Pt3Sn2SeS9 (Cm)

The starting structure is that of PtS2 (P-3m1), with 2/5 of the Pt replaced by Sn and 1/10 of the S replaced by Se in one ordered arrangement.

Method
VASP relaxed the cell in r2SCAN+D3(BJ), with PBE PAW potentials (S, Se, Sn_d, Pt), a 450 eV cutoff, Gaussian smearing of 0.02 eV. That geometry also served for the hybrid HSE06+D3(BJ) (VASP).

Computing times, on virtual CPUs of a shared Intel Xeon server
Method | k-points | One run
r2SCAN+D3(BJ) (VASP) | 7×3×7 | not given
r2SCAN+D3(BJ) (GPAW) | 7×3×7 | 22 min on 8 CPUs
r2SCAN (VASP) | 7×3×7 | not given
SCAN+rVV10 (VASP) | 7×3×7 | not given
HSE06+D3(BJ) (VASP) | 4×2×4 | not given
One run is the wall time to compute the 15-atom cell from scratch, at fixed geometry with those k-points, plus any analysis of its bands, orbitals and charges, which differs between methods.

Spin-orbit coupling is left out of the properties listed below, though the crystal holds Pt. The formation energy's elemental references include the S8 molecule.

Properties
Method | Band gap (eV) | Formation energy (eV/atom) | Volume per atom (Å³)
r2SCAN+D3(BJ) | 1.20 | −0.535 | 20.79
HSE06+D3(BJ) | 1.71 | n/a | n/a

In r2SCAN+D3(BJ) the gap is indirect; the valence edge is mainly S p; the conduction edge is mainly Pt d and S p. Rev-vdW-DF2 in the program VASP disagrees on the band gap, giving 0.74 eV.

Stability
At 0 K, the machine-learned potential MACE-MPA-0+D3(BJ) finds no imaginary vibration in a supercell of 30 atoms.

Structure
data_Pt3Sn2SeS9
_symmetry_space_group_name_H-M 'Cm'
_symmetry_Int_Tables_number 8
_cell_length_a 21.658
_cell_length_b 3.608
_cell_length_c 8.368
_cell_angle_alpha 90
_cell_angle_beta 107.53
_cell_angle_gamma 90
loop_
_atom_site_label
_atom_site_fract_x
_atom_site_fract_y
_atom_site_fract_z
S1 0.0826 0 0.6051
S2 0.5175 0 0.1954
S3 0.4908 0 0.8023
S4 0.913 0 0.4276
S5 0.3172 0 0.5977
S6 0.2823 0 0.2034
S7 0.7134 0 0.8262
S8 0.6867 0 0.376
S9 0.1125 0 0.0001
Se1 0.8824 0 0.9601
Sn1 0.4001 0 0.204
Sn2 0.1998 0 0.6009
Pt1 0.0017 0 0.9967
Pt2 0.7995 0 0.4007
Pt3 0.6004 0 0.8038